NbVS6 (P-1)

NbVS6 was derived from NbS3 (P-1) by replacing 50% of the Nb by V in an ordered pattern.

VASP relaxed the cell in rev-vdW-DF2, with PBE PAW potentials (S, V_sv, Nb_sv), a 500 eV cutoff, Gaussian smearing of 0.1 eV. That geometry also served for the hybrid HSE06+D3(BJ) (VASP), r2SCAN+D3(BJ) (GPAW) and MN15-L (VASP).

Computing times, on virtual CPUs of a shared Intel Xeon server
Method | k-points | One run
rev-vdW-DF2 (VASP) | 6×5×3 | not given
r2SCAN+D3(BJ) (GPAW) | 6×5×3 | 6.7 min on 8 CPUs
MN15-L (VASP) | 6×5×3 | not given
HSE06+D3(BJ) (VASP) | 3×3×2 | not given
PBEsol+DMFT (w2dynamics) | 8×6×4 | not given
One run is the wall time to compute the 16-atom cell from scratch, at fixed geometry with those k-points, plus any analysis of its bands, orbitals and charges, which differs between methods. DMFT's k-points and times are for primitive cells, which can have fewer atoms, and one run covers its bands and all the iterations of its loop.

The formation energy's elemental references include the S8 molecule. MN15-L is a nonseparable meta-GGA of the Minnesota family, fitted mostly to molecules. MN15-L typically makes a semiconductor's gap 0.5 eV too narrow.

The crystal is triclinic (P-1). Its primitive cell in POSCAR format:
NbVS6
1.0
4.911 -0.0014 0.0091
-0.0017 6.627 -0.0157
-1.102 -0.0537 8.9545
S Nb V
12 2 2
Direct
0.0362 0.6269 0.8328
0.9638 0.3731 0.1672
0.0255 0.1351 0.8098
0.9745 0.8649 0.1902
0.2641 0.3919 0.5596
0.7359 0.6081 0.4404
0.2587 0.8587 0.5402
0.7413 0.1413 0.4598
0.3845 0.8641 0.1877
0.6155 0.1359 0.8123
0.3737 0.3738 0.1593
0.6263 0.6262 0.8407
0.2181 0.1465 0.3536
0.7819 0.8535 0.6464
0.215 0.5938 0.3449
0.785 0.4062 0.6551

Property | Method and value
Band gap (eV) | rev-vdW-DF2 gives 0.11, HSE06+D3(BJ) gives 1.11, r2SCAN+D3(BJ) gives 0.26, MN15-L gives 0.50
Formation energy (eV/atom) | rev-vdW-DF2 gives −0.884
Volume per atom (Å³) | rev-vdW-DF2 gives 18.22

Dynamical mean-field theory (PBEsol+DMFT in w2dynamics; U = 3 eV and J = 0.48 eV on Nb d; U = 4.9 eV and J = 0.64 eV on V d; a static U of 3 eV on S p) describes the paramagnet at 600 K. Such results depend on U and J, and some true Mott insulators stay metals. The paramagnet is a semimetal, or has a gap too narrow to survive at this temperature. It has no large unscreened d moment.